Relaxed structures: MnGeF4

In MnGeF4, every Mn atom was replaced by Cr, Co, Ni or Cu. Each began in the structure of MnGeF4, and the atoms and the lattice relaxed within its symmetry.

CuGeF4 (C2/c), held on the lattice of MnGeF4, spin-polarized, relaxed in PBEsol:
{"group": "C2/c", "cell": {"a": 7.183, "b": 11.047, "c": 5.28, "beta": 130.47}, "sites": [["Cu", "4e", 0, 0.0573, 0.75], ["F", "8f", 0.1388, 0.2097, 0.6036], ["F", "8f", 0.2271, 0.0423, 0.2127], ["Ge", "4e", 0, 0.3362, 0.25]]}
